Computed properties of LiAlSi2N4 (I-4)

The starting structure is that of MgSiAs2 (I-42d), with Mg replaced by equal parts of Li and Al and As replaced by N in one ordered arrangement.

How was it computed?
PBE: plane-wave DFT (VASP), gave the structure
HSE06@PBE: hybrid DFT (GPAW), at the PBE geometry
PET-OMAD-S+D3(BJ): machine-learned potential, relaxed for itself

Computing times, on virtual CPUs of a shared server
Method | k-points | One run
PBE (VASP) | 8×8×8 | not given
r2SCAN (GPAW) | 8×8×8 | 12 min on 4 CPUs
HSE06@PBE (GPAW) | 5×5×5 | 9.3 min on 2 CPUs
PET-OMAD-S+D3(BJ) | n/a | under 1 s on 1 CPU
One run is the wall time to compute the 8-atom cell from scratch, at fixed geometry with those k-points, plus any analysis of its bands, orbitals and charges, which differs between methods.

What does the calculation predict?
Property | Method and value
Band gap (eV) | PBE gives 3.30, HSE06@PBE gives 4.62
Formation energy (eV/atom) | PBE gives −1.187, PET-OMAD-S+D3(BJ) gives −1.398
Volume per atom (Å³) | PBE gives 9.82, PET-OMAD-S+D3(BJ) gives 9.47
Bulk modulus (GPa) | PET-OMAD-S+D3(BJ) gives 190
Harmonic-mean electron mass (m_e) | PBE gives 0.424

In PBE the gap is indirect; the valence edge is mainly N p; the conduction edge is mainly Si p, Al p and N s.

What is known of its stability?
At 0 K, PET-OMAD-S+D3(BJ) finds no imaginary vibration in a supercell of 64 atoms.

Where are the atoms?
data_LiAlSi2N4
_symmetry_space_group_name_H-M 'I-4'
_symmetry_Int_Tables_number 82
_cell_length_a 4.361
_cell_length_b 4.361
_cell_length_c 8.259
_cell_angle_alpha 90
_cell_angle_beta 90
_cell_angle_gamma 90
loop_
_atom_site_label
_atom_site_fract_x
_atom_site_fract_y
_atom_site_fract_z
Li1 0 0 0.5
N1 0.2611 0.2898 0.3703
Al1 0.5 0 0.25
Si1 0 0.5 0.25
Si2 0 0 0

Li has 4 N at 2.01 Å; Al has 4 N at 1.92 Å; Si has 4 N at 1.75 to 1.77 Å.